In2AlNSb2 (C2/m)

This crystal was built from In2GaPSb2 (C2/m; itself made from InSb by substitution) by replacing Ga by Al, then replacing P by N.

Structure relaxed by PBE in the program VASP. Relaxed separately: the machine-learned potential PET-MAD-S 1.6.

Computing times, on virtual CPUs of a shared server
Method | k-points | One run
PBE (VASP) | 7×7×2 | 3.1 min on 2 CPUs
r2SCAN (VASP) | 7×7×2 | 7.1 min on 4 CPUs
PET-MAD-S 1.6 | n/a | under 1 s on 1 CPU
One run is the wall time to compute the 12-atom cell from scratch, at fixed geometry with those k-points, plus any analysis of its bands, orbitals and charges, which differs between methods.

An atom moved by 0.8 Å as the cell relaxed, so its bonds may not be those that it was built with. A machine-learned potential finds that this structure, once disturbed, distorts and gains at least 110 meV per atom. The density of states is a broadened average over interpolated bands, and can be 20% or more from the value at the Fermi level itself.

Monoclinic, C2/m (No. 12), with a = 6.227 Å, b = 6.053 Å, c = 16.207 Å, β = 97.8°
N 4i (0.071, 0, 0.0350)
Al 4i (0.366, 0, 0.0514)
In 4i (0.012, 0, 0.8271), 4i (0.414, 0, 0.3922)
Sb 4i (0.516, 0, 0.2135), 4i (0.068, 0, 0.5882)

Property | PBE | PET-MAD-S 1.6
Formation energy (eV/atom) | 0.159 | 0.112
Volume per atom (Å³) | 25.21 | 24.66
Bulk modulus (GPa) | n/a | 41
Density of states within 0.4 eV of E_F (states/eV per atom) | 0.36 | n/a

It has no band gap in PBE.

At 0 K, PET-MAD-S 1.6 finds it unstable, with imaginary vibration in a supercell of 48 atoms (down to 74i cm⁻¹). In PBE it is unstable against its elements.